Relaxed structures: PbZnSSe

In PbZnSSe at 1 GPa, every Zn atom was replaced by Mg, Cd or Hg. Each began in the structure of PbZnSSe, and the atoms and the lattice relaxed at 1 GPa within its symmetry.

PbZnSSe (P63mc), at 1 GPa, relaxed in LDA (GPAW):
{"group": "P6_3mc", "cell": {"a": 3.822, "c": 14.796}, "sites": [["Pb", "2b", "1/3", "2/3", 0.3211], ["S", "2b", "1/3", "2/3", 0.6459], ["Se", "2b", "1/3", "2/3", 0.9338], ["Zn", "2b", "1/3", "2/3", 0.0992]]}

PbZnSSe (P63mc), at 1 GPa, relaxed in SCAN+rVV10 (VASP):
{"group": "P6_3mc", "cell": {"a": 3.879, "c": 15.077}, "sites": [["Pb", "2b", "1/3", "2/3", 0.3231], ["S", "2b", "1/3", "2/3", 0.6439], ["Se", "2b", "1/3", "2/3", 0.9333], ["Zn", "2b", "1/3", "2/3", 0.0996]]}

PbZnSSe (P63mc), at 1 GPa, relaxed in r2SCAN+rVV10+SOC (our DFT code):
{"group": "P6_3mc", "cell": {"a": 3.879, "c": 15.138}, "sites": [["Pb", "2b", "1/3", "2/3", 0.3236], ["S", "2b", "1/3", "2/3", 0.6436], ["Se", "2b", "1/3", "2/3", 0.9334], ["Zn", "2b", "1/3", "2/3", 0.0994]]}

PbMgSSe (P63mc), at 1 GPa, relaxed in r2SCAN+rVV10 (our DFT code):
{"group": "P6_3mc", "cell": {"a": 4.004, "c": 15.189}, "sites": [["Mg", "2b", "1/3", "2/3", 0.099], ["Pb", "2b", "1/3", "2/3", 0.3213], ["S", "2b", "1/3", "2/3", 0.6519], ["Se", "2b", "1/3", "2/3", 0.9278]]}

PbMgSSe (P63mc), at 1 GPa, relaxed in rVV10 (our DFT code):
{"group": "P6_3mc", "cell": {"a": 4.05, "c": 15.367}, "sites": [["Mg", "2b", "1/3", "2/3", 0.0994], ["Pb", "2b", "1/3", "2/3", 0.321], ["S", "2b", "1/3", "2/3", 0.6511], ["Se", "2b", "1/3", "2/3", 0.9285]]}

PbMgSSe (P63mc), at 1 GPa, relaxed in LDA (GPAW):
{"group": "P6_3mc", "cell": {"a": 3.95, "c": 14.913}, "sites": [["Mg", "2b", "1/3", "2/3", 0.0991], ["Pb", "2b", "1/3", "2/3", 0.3191], ["S", "2b", "1/3", "2/3", 0.6547], ["Se", "2b", "1/3", "2/3", 0.9271]]}

PbMgSSe (P63mc), at 1 GPa, relaxed in SCAN+rVV10 (VASP):
{"group": "P6_3mc", "cell": {"a": 4.003, "c": 15.169}, "sites": [["Mg", "2b", "1/3", "2/3", 0.0997], ["Pb", "2b", "1/3", "2/3", 0.3218], ["S", "2b", "1/3", "2/3", 0.6506], ["Se", "2b", "1/3", "2/3", 0.9279]]}

PbCdSSe (P63mc), at 1 GPa, relaxed in r2SCAN+rVV10 (our DFT code):
{"group": "P6_3mc", "cell": {"a": 4.065, "c": 15.362}, "sites": [["Cd", "2b", "1/3", "2/3", 0.0958], ["Pb", "2b", "1/3", "2/3", 0.3202], ["S", "2b", "1/3", "2/3", 0.6597], ["Se", "2b", "1/3", "2/3", 0.9243]]}

PbCdSSe (P63mc), at 1 GPa, relaxed in rVV10 (our DFT code):
{"group": "P6_3mc", "cell": {"a": 4.129, "c": 15.566}, "sites": [["Cd", "2b", "1/3", "2/3", 0.0958], ["Pb", "2b", "1/3", "2/3", 0.3198], ["S", "2b", "1/3", "2/3", 0.6603], ["Se", "2b", "1/3", "2/3", 0.9241]]}

PbCdSSe (P63mc), at 1 GPa, relaxed in LDA (GPAW):
{"group": "P6_3mc", "cell": {"a": 3.999, "c": 15.062}, "sites": [["Cd", "2b", "1/3", "2/3", 0.096], ["Pb", "2b", "1/3", "2/3", 0.3188], ["S", "2b", "1/3", "2/3", 0.6605], ["Se", "2b", "1/3", "2/3", 0.9247]]}

PbCdSSe (P63mc), at 1 GPa, relaxed in SCAN+rVV10 (VASP):
{"group": "P6_3mc", "cell": {"a": 4.071, "c": 15.363}, "sites": [["Cd", "2b", "1/3", "2/3", 0.0964], ["Pb", "2b", "1/3", "2/3", 0.3207], ["S", "2b", "1/3", "2/3", 0.6587], ["Se", "2b", "1/3", "2/3", 0.9242]]}

PbHgSSe (P63mc), at 1 GPa, relaxed in r2SCAN+rVV10 (our DFT code):
{"group": "P6_3mc", "cell": {"a": 4.075, "c": 15.365}, "sites": [["Hg", "2b", "1/3", "2/3", 0.094], ["Pb", "2b", "1/3", "2/3", 0.3193], ["S", "2b", "1/3", "2/3", 0.6631], ["Se", "2b", "1/3", "2/3", 0.9237]]}

PbHgSSe (P63mc), at 1 GPa, relaxed in rVV10 (our DFT code):
{"group": "P6_3mc", "cell": {"a": 4.152, "c": 15.573}, "sites": [["Hg", "2b", "1/3", "2/3", 0.0938], ["Pb", "2b", "1/3", "2/3", 0.3185], ["S", "2b", "1/3", "2/3", 0.665], ["Se", "2b", "1/3", "2/3", 0.9227]]}

PbHgSSe (P63mc), at 1 GPa, relaxed in LDA (GPAW):
{"group": "P6_3mc", "cell": {"a": 4.021, "c": 15.09}, "sites": [["Hg", "2b", "1/3", "2/3", 0.0943], ["Pb", "2b", "1/3", "2/3", 0.3178], ["S", "2b", "1/3", "2/3", 0.6645], ["Se", "2b", "1/3", "2/3", 0.9234]]}

PbHgSSe (P63mc), at 1 GPa, relaxed in SCAN+rVV10 (VASP):
{"group": "P6_3mc", "cell": {"a": 4.079, "c": 15.364}, "sites": [["Hg", "2b", "1/3", "2/3", 0.0947], ["Pb", "2b", "1/3", "2/3", 0.3203], ["S", "2b", "1/3", "2/3", 0.6611], ["Se", "2b", "1/3", "2/3", 0.9239]]}

PbHgSSe (P63mc), at 1 GPa, relaxed in r2SCAN+rVV10+SOC (our DFT code):
{"group": "P6_3mc", "cell": {"a": 4.069, "c": 15.39}, "sites": [["Hg", "2b", "1/3", "2/3", 0.095], ["Pb", "2b", "1/3", "2/3", 0.3205], ["S", "2b", "1/3", "2/3", 0.6604], ["Se", "2b", "1/3", "2/3", 0.9241]]}
